Relaxed structures: Ge3Sn3Si2

Hydrostatic pressure was applied to Ge3Sn3Si2. The atoms and the lattice relaxed at each pressure.

Ge3Sn3Si2 (Cm), at 1.5 GPa, relaxed in PBE:
{"group": "Cm", "cell": {"a": 10.446, "b": 4.224, "c": 10.192, "beta": 90.05}, "sites": [["Ge", "2a", 0.0046, 0, 0.8167], ["Ge", "2a", 0.155, 0.5, 0.5031], ["Ge", "2a", 0.4937, 0, 0.6842], ["Si", "2a", 0.3427, 0.5, 0.9879], ["Si", "2a", 0.4935, 0, 0.3315], ["Sn", "2a", 0.0046, 0, 0.185], ["Sn", "2a", 0.2002, 0, 0.9884], ["Sn", "2a", 0.3057, 0, 0.5033]]}

Ge3Sn3Si2 (Cm), at 3 GPa, relaxed in PBE:
{"group": "Cm", "cell": {"a": 10.354, "b": 4.195, "c": 10.09, "beta": 90.07}, "sites": [["Ge", "2a", 0.0048, 0, 0.8162], ["Ge", "2a", 0.1551, 0.5, 0.5033], ["Ge", "2a", 0.4935, 0, 0.6846], ["Si", "2a", 0.3427, 0.5, 0.9878], ["Si", "2a", 0.4932, 0, 0.3313], ["Sn", "2a", 0.005, 0, 0.1852], ["Sn", "2a", 0.2006, 0, 0.9882], ["Sn", "2a", 0.3052, 0, 0.5035]]}

Ge3Sn3Si2 (Cm), at 4.5 GPa, relaxed in PBE:
{"group": "Cm", "cell": {"a": 10.272, "b": 4.171, "c": 9.994, "beta": 90.09}, "sites": [["Ge", "2a", 0.0051, 0, 0.8158], ["Ge", "2a", 0.1552, 0.5, 0.5034], ["Ge", "2a", 0.4933, 0, 0.685], ["Si", "2a", 0.3426, 0.5, 0.9876], ["Si", "2a", 0.4928, 0, 0.3311], ["Sn", "2a", 0.0053, 0, 0.1855], ["Sn", "2a", 0.2011, 0, 0.988], ["Sn", "2a", 0.3046, 0, 0.5037]]}
